Computed properties of Hf5ScRh4 (P4/mmm)

This crystal was modelled from Hf5TiRh4 (P4/mmm) by replacing Ti by Sc.

How was it computed?
The geometry is from r2SCAN (VASP, 450 eV cutoff) under symmetry constraints. Values from PBEsol (VASP) and the machine-learned potential PET-OMat-S follow a separate relaxation.

Computing times, on virtual CPUs of a shared Intel Xeon server
Method | k-points | One run
r2SCAN (VASP) | 10×10×2 | not given
r2SCAN (GPAW) | 10×10×2 | 4.5 min on 8 CPUs
PBEsol (VASP) | 10×10×2 | not given
r2SCAN-L (VASP) | 10×10×2 | not given
PET-OMat-S | n/a | under 1 s on 1 CPU
One run is the wall time to compute the 10-atom cell from scratch, at fixed geometry with those k-points, plus any analysis of its bands, orbitals and charges, which differs between methods.

The density of states is a broadened average over interpolated bands, and can be 20% or more from the value at the Fermi level itself.

Where are the atoms?
{"space_group": "P4/mmm (No. 123)", "abc_angstrom": [3.297, 3.297, 16.729], "angles": [90, 90, 90], "sites": [["Sc", "1d", 0.5, 0.5, 0.5], ["Rh", "2h", 0.5, 0.5, 0.0932], ["Rh", "2h", 0.5, 0.5, 0.2792], ["Hf", "1a", 0, 0, 0], ["Hf", "2g", 0, 0, 0.1888], ["Hf", "2g", 0, 0, 0.3764]]}

What does the calculation predict?
Method | Formation energy (eV/atom) | Volume per atom (Å³) | Bulk modulus (GPa) | Density of states at E_F (states/eV per atom)
r2SCAN | −0.697 | 18.19 | n/a | 0.90
PBEsol | −0.656 | 17.75 | n/a | 0.95
PET-OMat-S | −0.652 | 18.49 | 134 | n/a

It has no band gap in r2SCAN, and the states at the Fermi level are mainly Hf d and Rh d.

What is known of its stability?
At 0 K, PET-OMat-S finds no imaginary vibration in a supercell of 40 atoms.